Relaxed structures: AuPO4

In AuPO4, a fraction x of the P atoms was replaced by As. Every composition used one cell of 12 atoms with 2 of these sites, and the atoms and the lattice relaxed.

AuPO4 (C2/c), relaxed in WC (Quantum ESPRESSO):
{"group": "C2/c", "cell": {"a": 7.649, "b": 6.119, "c": 7.637, "beta": 98.99}, "sites": [["Au", "4c", 0.25, 0.25, 0], ["O", "8f", 0.0182, 0.2153, 0.0851], ["O", "8f", 0.1745, 0.063, 0.788], ["P", "4e", 0, 0.0717, 0.25]]}

AuPO4 (C2/c), relaxed in r2SCAN+D3(BJ)-ATM (our DFT code):
{"group": "C2/c", "cell": {"a": 7.771, "b": 5.518, "c": 7.761, "beta": 96.98}, "sites": [["Au", "4c", 0.25, 0.25, 0], ["O", "8f", 0.0205, 0.2343, 0.0885], ["O", "8f", 0.1677, 0.0735, 0.7833], ["P", "4e", 0, 0.0776, 0.25]]}

Au2AsPO8 (C2), relaxed in WC (Quantum ESPRESSO) (doubtful: it relaxed to a cell whose proportions differ from the given one's by over 8%):
{"group": "C2", "cell": {"a": 7.804, "b": 6.202, "c": 7.694, "beta": 98.07}, "sites": [["As", "2a", 0, 0.066, 0], ["Au", "4c", 0.2461, 0.2503, 0.7425], ["O", "4c", 0.0139, 0.2251, 0.8165], ["O", "4c", 0.0209, 0.7898, 0.3363], ["O", "4c", 0.1716, 0.0638, 0.5343], ["O", "4c", 0.192, 0.9222, 0.0389], ["P", "2b", 0, 0.9317, 0.5]]}

Au2AsPO8 (C2), relaxed in r2SCAN+D3(BJ)-ATM (our DFT code):
{"group": "C2", "cell": {"a": 7.897, "b": 5.557, "c": 7.859, "beta": 96.16}, "sites": [["As", "2a", 0, 0.0727, 0], ["Au", "4c", 0.2471, 0.2506, 0.7435], ["O", "4c", 0.0179, 0.2435, 0.8233], ["O", "4c", 0.0225, 0.7712, 0.3405], ["O", "4c", 0.1654, 0.077, 0.5299], ["O", "4c", 0.1809, 0.9079, 0.0339], ["P", "2b", 0, 0.9271, 0.5]]}

AuAsO4 (C2/c), relaxed in WC (Quantum ESPRESSO) (doubtful: it relaxed to a cell whose proportions differ from the given one's by over 8%):
{"group": "C2/c", "cell": {"a": 8.012, "b": 6.363, "c": 7.633, "beta": 97.39}, "sites": [["As", "4e", 0, 0.0594, 0.25], ["Au", "4c", 0.25, 0.25, 0], ["O", "8f", 0.0185, 0.2168, 0.0662], ["O", "8f", 0.1899, 0.0761, 0.7842]]}

AuAsO4 (C2/c), relaxed in r2SCAN+D3(BJ)-ATM (our DFT code):
{"group": "C2/c", "cell": {"a": 8.06, "b": 5.633, "c": 7.893, "beta": 95.61}, "sites": [["As", "4e", 0, 0.0671, 0.25], ["Au", "4c", 0.25, 0.25, 0], ["O", "8f", 0.0212, 0.237, 0.0748], ["O", "8f", 0.1788, 0.0935, 0.7798]]}
